Relaxed structures: LaPtGe3

Films of LaPtGe3 with (100) faces were cut to different thicknesses. Each has the bulk's composition, and bare surfaces. Indices refer to the conventional cell of the ordered crystal (I4mm). The in-plane lattice was held at the bulk's, and all atoms relaxed.

LaPtGe3 (I4mm), relaxed in r2SCAN+SOC:
{"group": "I4mm", "cell": {"a": 4.532, "c": 9.873}, "sites": [["Ge", "2a", 0, 0, 0.4058], ["Ge", "4b", 0, 0.5, 0.2614], ["La", "2a", 0, 0, 0], ["Pt", "2a", 0, 0, 0.6551]]}

The (100) surface of LaPtGe3 (I4mm), 4.5 Å film, relaxed in r2SCAN:
10
Lattice="9.882 0 0 0 4.5326 0 0 0 15.2471" pbc="T T F"
Ge 7.532 0 6.164
Ge 2.595 0 6.44
Ge 8.933 2.266 6.454
La 4.936 2.266 6.712
Pt 1.537 2.266 6.837
Pt 6.478 0 8.41
La 9.876 0 8.535
Ge 3.992 0 8.793
Ge 7.536 2.266 8.807
Ge 2.591 2.266 9.083

The (100) surface of LaPtGe3 (I4mm), 4.5 Å film, relaxed in PBEsol:
10
Lattice="9.8354 0 0 0 4.4941 0 0 0 15.2471" pbc="T T F"
Ge 7.473 0 6.176
Ge 2.605 0 6.446
Ge 8.885 2.247 6.441
La 4.921 2.247 6.749
Pt 1.527 2.247 6.817
Pt 6.445 0 8.43
La 0.003 0 8.498
Ge 3.967 0 8.806
Ge 7.522 2.247 8.801
Ge 2.556 2.247 9.071

The (100) surface of LaPtGe3 (I4mm), 4.5 Å film, relaxed in r2SCAN+SOC:
10
Lattice="9.874 0 0 0 4.5313 0 0 0 15.2471" pbc="T T F"
Ge 7.525 0 6.161
Ge 2.585 0 6.441
Ge 8.934 2.266 6.459
La 4.928 2.266 6.712
Pt 1.539 2.266 6.838
Pt 6.476 0 8.409
La 9.865 0 8.535
Ge 3.997 0 8.788
Ge 7.522 2.266 8.806
Ge 2.588 2.266 9.086

The (100) surface of LaPtGe3 (I4mm), 6.7 Å film, relaxed in r2SCAN:
15
Lattice="9.882 0 0 0 4.5326 0 0 0 17.4941" pbc="T T F"
Ge 2.496 0 6.344
Ge 7.468 0 6.365
Ge 8.933 2.266 6.403
Pt 1.486 2.266 6.686
La 4.967 2.266 6.692
La 0.035 0 8.747
Ge 4.07 0 8.747
Pt 6.553 0 8.747
Ge 2.681 2.266 8.747
Ge 7.614 2.266 8.747
Pt 1.486 2.266 10.808
La 4.967 2.266 10.802
Ge 7.468 0 11.129
Ge 8.933 2.266 11.091
Ge 2.496 0 11.15

The (100) surface of LaPtGe3 (I4mm), 6.7 Å film, relaxed in PBEsol:
15
Lattice="9.8354 0 0 0 4.4941 0 0 0 17.4941" pbc="T T F"
Ge 2.507 0 6.364
Ge 7.423 0 6.384
Ge 8.891 2.247 6.411
Pt 1.477 2.247 6.681
La 4.949 2.247 6.727
La 0.032 0 8.747
Ge 4.039 0 8.747
Pt 6.509 0 8.747
Ge 2.656 2.247 8.747
Ge 7.587 2.247 8.747
Pt 1.477 2.247 10.814
La 4.949 2.247 10.767
Ge 2.507 0 11.13
Ge 7.423 0 11.11
Ge 8.891 2.247 11.083

The (100) surface of LaPtGe3 (I4mm), 6.7 Å film, relaxed in r2SCAN+SOC:
15
Lattice="9.874 0 0 0 4.5313 0 0 0 17.4941" pbc="T T F"
Ge 2.484 0 6.349
Ge 7.462 0 6.363
Ge 8.927 2.266 6.405
Pt 1.487 2.266 6.688
La 4.965 2.266 6.696
La 0.033 0 8.747
Ge 4.072 0 8.747
Pt 6.554 0 8.747
Ge 2.682 2.266 8.747
Ge 7.606 2.266 8.747
Pt 1.487 2.266 10.806
La 4.965 2.266 10.798
Ge 2.484 0 11.146
Ge 7.462 0 11.132
Ge 8.927 2.266 11.09

The (100) surface of LaPtGe3 (I4mm), 9.0 Å film, relaxed in r2SCAN:
20
Lattice="9.882 0 0 0 4.5326 0 0 0 19.7412" pbc="T T F"
Ge 7.422 0 6.323
Ge 2.479 0 6.403
Ge 8.896 2.266 6.425
Pt 1.467 2.266 6.708
La 4.978 2.266 6.736
La 0.025 0 8.708
Ge 4.068 0 8.712
Ge 7.579 2.266 8.718
Pt 6.543 0 8.758
Ge 2.666 2.266 8.777
Ge 2.638 0 11.023
Ge 7.607 0 10.964
Pt 1.602 2.266 10.983
La 4.966 2.266 11.033
Ge 9.009 2.266 11.029
La 0.037 0 13.005
Pt 6.408 0 13.033
Ge 3.955 0 13.316
Ge 7.42 2.266 13.338
Ge 2.481 2.266 13.418

The (100) surface of LaPtGe3 (I4mm), 9.0 Å film, relaxed in PBEsol:
20
Lattice="9.8354 0 0 0 4.4941 0 0 0 19.7412" pbc="T T F"
Ge 2.486 0 6.426
Ge 7.38 0 6.355
Ge 8.858 2.247 6.437
Pt 1.459 2.247 6.711
La 4.961 2.247 6.778
La 0.025 0 8.726
Ge 4.041 0 8.719
Ge 7.552 2.247 8.725
Pt 6.497 0 8.767
Ge 2.646 2.247 8.783
Ge 2.635 0 11.016
Ge 7.564 0 10.958
Pt 1.579 2.247 10.974
La 4.943 2.247 11.015
Ge 8.959 2.247 11.022
La 0.043 0 12.963
Pt 6.377 0 13.03
Ge 3.941 0 13.304
Ge 7.404 2.247 13.315
Ge 2.462 2.247 13.386

The (100) surface of LaPtGe3 (I4mm), 9.0 Å film, relaxed in r2SCAN+SOC:
20
Lattice="9.874 0 0 0 4.5313 0 0 0 19.7412" pbc="T T F"
Ge 7.416 0 6.325
Ge 2.476 0 6.392
Ge 8.896 2.266 6.422
Pt 1.468 2.266 6.708
La 4.964 2.266 6.732
La 0.027 0 8.705
Ge 4.066 0 8.711
Ge 7.574 2.266 8.716
Pt 6.537 0 8.757
Ge 2.662 2.266 8.779
Ge 2.637 0 11.025
Ge 7.599 0 10.962
Pt 1.6 2.266 10.984
La 4.964 2.266 11.036
Ge 9.003 2.266 11.03
La 0.027 0 13.009
Pt 6.405 0 13.034
Ge 3.959 0 13.319
Ge 7.413 2.266 13.35
Ge 2.479 2.266 13.416
